Relaxed structures: K4PtNi

Films of K4PtNi with (11-20) faces were cut to different thicknesses. Each has the bulk's composition, and bare surfaces. Indices refer to the conventional cell of the ordered crystal (R-3m). On the cubic axes of the simpler crystal in which Ni and Pt aren't told apart, (11-20) is of the type {110}. The in-plane lattice was held at the bulk's, and all atoms relaxed.

The (11-20) surface of K4PtNi (R-3m), 5.3 Å film, spin-polarized, relaxed in PBEsol (Quantum ESPRESSO):
12
Lattice="9.2234 -0.0054 0 -3.0287 8.647 0 0 0 15.6631" pbc="T T F"
K 7.701 1.246 6.359
K -1.506 7.396 6.359
K 4.799 3.281 6.554
K 1.396 5.361 6.554
Ni 4.612 -0.003 6.698
Pt -1.514 4.323 6.928
Pt 0 0 8.735
Ni 3.097 4.321 8.965
K 2.91 1.037 9.109
K 3.284 7.604 9.109
K 0.008 3.072 9.305
K 6.186 5.569 9.305

The (11-20) surface of K4PtNi (R-3m), 8.0 Å film, spin-polarized, relaxed in PBEsol (Quantum ESPRESSO):
18
Lattice="9.2234 -0.0054 0 -3.0287 8.647 0 0 0 18.3262" pbc="T T F"
K 4.782 3.289 6.392
K 1.413 5.353 6.392
Ni 4.612 -0.003 6.571
K 7.691 1.195 6.581
Pt -1.514 4.323 6.583
K -1.496 7.446 6.581
Pt 0 0 9.163
K 3.043 1.117 9.163
K -0.004 3.282 9.163
Ni 3.097 4.321 9.163
K 6.199 5.36 9.163
K 3.152 7.524 9.163
K 7.691 1.195 11.745
Pt -1.514 4.323 11.743
K -1.496 7.446 11.745
Ni 4.612 -0.003 11.755
K 4.782 3.289 11.934
K 1.413 5.353 11.934

The (11-20) surface of K4PtNi (R-3m), 10.7 Å film, spin-polarized, relaxed in PBEsol (Quantum ESPRESSO):
24
Lattice="9.2234 -0.0054 0 -3.0287 8.647 0 0 0 20.9894" pbc="T T F"
K 4.789 3.294 6.443
K 1.405 5.347 6.443
K 7.697 1.211 6.519
K -1.502 7.43 6.519
Ni 4.612 -0.003 6.586
Pt -1.514 4.323 6.693
Pt 0 0 9.012
Ni 3.097 4.321 9.028
K 3.026 1.083 9.151
K 3.168 7.559 9.151
K -0.026 3.245 9.251
K 6.221 5.397 9.251
K 7.735 1.074 11.738
K -1.54 7.568 11.738
K 4.683 3.235 11.839
K 1.512 5.407 11.839
Ni 4.612 -0.003 11.961
Pt -1.514 4.323 11.978
Pt 0 0 14.297
Ni 3.097 4.321 14.404
K 2.92 1.024 14.547
K 0.012 3.107 14.47
K 6.182 5.535 14.47
K 3.275 7.618 14.547
